Relaxed structures: V2WCN2

Biaxial strain was applied to V2WCN2 in the (001) plane. Positive strain is tensile. Indices refer to the conventional cell of the ordered crystal (Amm2). The atoms and the rest of the lattice relaxed, so that the only stress is the imposed one.

V2WCN2 (Amm2), relaxed in PBEsol:
{"group": "Amm2", "cell": {"a": 2.714, "b": 2.798, "c": 14.374}, "sites": [["C", "2a", 0, 0, 0.5546], ["N", "2a", 0, 0, 0.2201], ["N", "2a", 0, 0, 0.8915], ["V", "2b", 0.5, 0, 0.1084], ["V", "2b", 0.5, 0, 0.4462], ["W", "2b", 0.5, 0, 0.7792]]}

V2WCN2 (Amm2), +1.5% biaxial strain in the (001) plane, relaxed in PBEsol:
{"group": "Amm2", "cell": {"a": 2.755, "b": 2.84, "c": 14.265}, "sites": [["C", "2a", 0, 0, 0.5548], ["N", "2a", 0, 0, 0.2207], ["N", "2a", 0, 0, 0.8911], ["V", "2b", 0.5, 0, 0.1084], ["V", "2b", 0.5, 0, 0.4461], ["W", "2b", 0.5, 0, 0.779]]}

V2WCN2 (Amm2), +3% biaxial strain in the (001) plane, relaxed in PBEsol:
{"group": "Amm2", "cell": {"a": 2.796, "b": 2.882, "c": 14.167}, "sites": [["C", "2a", 0, 0, 0.555], ["N", "2a", 0, 0, 0.2211], ["N", "2a", 0, 0, 0.8907], ["V", "2b", 0.5, 0, 0.1084], ["V", "2b", 0.5, 0, 0.446], ["W", "2b", 0.5, 0, 0.7789]]}

V2WCN2 (Amm2), +4.5% biaxial strain in the (001) plane, relaxed in PBEsol:
{"group": "Amm2", "cell": {"a": 2.837, "b": 2.924, "c": 14.077}, "sites": [["C", "2a", 0, 0, 0.555], ["N", "2a", 0, 0, 0.2214], ["N", "2a", 0, 0, 0.8902], ["V", "2b", 0.5, 0, 0.1085], ["V", "2b", 0.5, 0, 0.4461], ["W", "2b", 0.5, 0, 0.7788]]}

V2WCN2 (Amm2), +4.5% biaxial strain in the (001) plane, other dimensions held, relaxed in PBEsol:
{"group": "Amm2", "cell": {"a": 2.837, "b": 2.924, "c": 14.373}, "sites": [["C", "2a", 0, 0, 0.5546], ["N", "2a", 0, 0, 0.2217], ["N", "2a", 0, 0, 0.8897], ["V", "2b", 0.5, 0, 0.1086], ["V", "2b", 0.5, 0, 0.4462], ["W", "2b", 0.5, 0, 0.7792]]}
